Relaxed structures: Si

Films of Si with (001) faces were cut to different thicknesses. Hydrogen caps every broken bond. The in-plane lattice was held at the bulk's, and all atoms relaxed.

The (001) surface of Si (Cmcm), 6.3 Å film, hydrogen-capped, relaxed in PBEsol:
8
Lattice="5.6793 0 0 -1.2882 3.6018 0 0 0 19.9182" pbc="T T F"
H 4.16 1.488 6.499
Si 4.324 1.547 7.993
Si 0.298 0.107 8.81
Si 2.451 0.877 9.267
Si 1.94 2.725 10.651
Si 4.093 3.495 11.108
Si 0.067 2.055 11.925
H 0.231 2.114 13.419

The (001) surface of Si (Cmcm), 12.7 Å film, hydrogen-capped, relaxed in PBEsol:
14
Lattice="5.6793 0 0 -1.2882 3.6018 0 0 0 26.2446" pbc="T T F"
H 4.164 1.489 6.502
Si 4.344 1.554 7.994
Si 0.323 0.116 8.802
Si 2.474 0.885 9.28
Si 1.967 2.735 10.667
Si 4.126 3.507 11.098
Si 0.093 2.064 11.949
Si 0.093 2.064 14.296
Si 4.126 3.507 15.147
Si 1.967 2.735 15.578
Si 2.474 0.885 16.964
Si 0.323 0.116 17.442
Si 4.344 1.554 18.251
H 4.164 1.489 19.743

The (001) surface of Si (Cmcm), 19.0 Å film, hydrogen-capped, relaxed in PBEsol:
20
Lattice="5.6793 0 0 -1.2882 3.6018 0 0 0 32.571" pbc="T T F"
H 4.157 1.487 6.503
Si 4.338 1.551 7.994
Si 0.317 0.113 8.802
Si 2.468 0.883 9.281
Si 1.961 2.733 10.668
Si 4.12 3.505 11.098
Si 0.086 2.062 11.95
Si 0.073 2.057 14.297
Si 4.101 3.498 15.139
Si 1.944 2.726 15.591
Si 2.447 0.875 16.98
Si 0.29 0.104 17.432
Si 4.318 1.544 18.274
Si 4.305 1.54 20.621
Si 0.271 0.097 21.473
Si 2.43 0.869 21.903
Si 1.923 2.719 23.29
Si 4.074 3.488 23.769
Si 0.054 2.05 24.577
H 0.234 2.115 26.068
